Relaxed structures: ZrTi3Si4

One point defect at a time was put into ZrTi3Si4: Zr-on-Ti antisite (site 2 of 3); Ti-on-Zr antisite. The perfect cell has 32 atoms. Its lattice was held, and the atoms relaxed.

ZrTi3Si4 (Pm), relaxed in PBE (VASP):
{"group": "Pm", "cell": {"a": 5.099, "b": 3.688, "c": 6.671, "beta": 90.62}, "sites": [["Si", "1a", 0.1427, 0, 0.5388], ["Si", "1a", 0.3505, 0, 0.0483], ["Si", "1b", 0.6442, 0.5, 0.969], ["Si", "1b", 0.8615, 0.5, 0.4443], ["Ti", "1a", 0.8732, 0, 0.1755], ["Ti", "1b", 0.1261, 0.5, 0.8248], ["Ti", "1b", 0.3719, 0.5, 0.3228], ["Zr", "1a", 0.6298, 0, 0.6766]]}

A neutral Zr-on-Ti antisite (site 2 of 3) in ZrTi3Si4 (Pm), 32-atom cell, relaxed in PBE (VASP):
32
Lattice="-5.0626 0 6.6428 5.1351 0 6.6982 -5.0989 7.3759 -0.0277" pbc="T T T"
Ti -4.447 5.534 1.153
Zr -1.882 3.687 2.154
Si 0.752 0 3.089
Si -4.352 3.701 3.052
Si -0.684 1.842 3.708
Si -5.783 5.534 3.68
Ti -3.172 1.843 4.492
Ti 1.923 1.847 4.533
Ti -3.176 5.529 4.506
Ti -0.614 0 5.499
Ti -5.725 3.673 5.463
Ti -0.626 3.703 5.491
Si -3.207 0 6.349
Si -3.292 3.672 6.326
Si 1.794 0 6.375
Si 1.807 3.704 6.353
Si -6.863 5.52 6.841
Si -1.764 1.856 6.869
Si 3.28 1.877 6.932
Si -1.819 5.499 6.904
Ti -4.411 1.841 7.823
Ti 0.679 1.863 7.839
Ti -4.42 5.513 7.811
Zr -1.833 0 8.813
Zr 3.267 0 8.849
Zr -1.846 3.689 8.824
Si 0.791 0 9.711
Si -4.316 3.675 9.723
Si -0.642 1.869 10.325
Si -5.74 5.507 10.297
Ti -3.135 5.533 11.163
Zr -0.569 0 12.179

A neutral Ti-on-Zr antisite in ZrTi3Si4 (Pm), 32-atom cell, relaxed in PBE (VASP):
32
Lattice="-5.0626 0 6.6428 5.1351 0 6.6982 -5.0989 7.3759 -0.0277" pbc="T T T"
Ti -4.445 5.529 1.152
Zr -1.884 3.68 2.152
Si 0.811 0 3.049
Si -4.365 3.674 3.059
Si -0.674 1.833 3.7
Si -5.773 5.543 3.672
Ti -3.184 1.826 4.505
Ti 1.923 1.843 4.521
Ti -3.176 5.533 4.493
Ti -0.61 0 5.501
Ti -5.723 3.692 5.465
Ti -0.624 3.684 5.493
Si -3.275 3.679 6.33
Si -3.27 0 6.362
Si 1.828 0 6.353
Si 1.824 3.697 6.358
Si -1.775 1.815 6.913
Si 3.323 1.847 6.894
Si -1.776 5.529 6.866
Si -6.874 5.56 6.886
Ti -4.408 1.847 7.822
Ti 0.682 1.839 7.838
Ti -4.417 5.537 7.811
Ti -1.828 0 8.812
Zr 3.263 0 8.844
Zr -1.847 3.696 8.822
Si 0.755 0 9.728
Si -4.329 3.702 9.729
Si -0.68 1.814 10.34
Si -5.779 5.561 10.312
Ti -3.147 5.55 11.176
Ti -0.575 0 12.166
